Relaxed structures: RuAl

In RuAl, every Al atom was replaced by Ti or Ta. Each began in the structure of RuAl, and the atoms and the lattice relaxed within its symmetry.

RuTa (Pm-3m), unstable to distortion according to a learned potential, relaxed in optB88-vdW (CP2K):
{"group": "Pm-3m", "cell": {"a": 3.174}, "sites": [["Ru", "1b", 0.5, 0.5, 0.5], ["Ta", "1a", 0, 0, 0]]}

RuTi (Pm-3m), held on the lattice of RuAl, relaxed in r2SCAN (VASP):
{"group": "Pm-3m", "cell": {"a": 2.982}, "sites": [["Ru", "1b", 0.5, 0.5, 0.5], ["Ti", "1a", 0, 0, 0]]}

RuTi (Pm-3m), held on the lattice of RuAl, relaxed in SCAN (GPAW):
{"group": "Pm-3m", "cell": {"a": 2.971}, "sites": [["Ru", "1b", 0.5, 0.5, 0.5], ["Ti", "1a", 0, 0, 0]]}

RuTi (Pm-3m), held on the lattice of RuAl, relaxed in optB88-vdW (CP2K):
{"group": "Pm-3m", "cell": {"a": 3.011}, "sites": [["Ru", "1b", 0.5, 0.5, 0.5], ["Ti", "1a", 0, 0, 0]]}
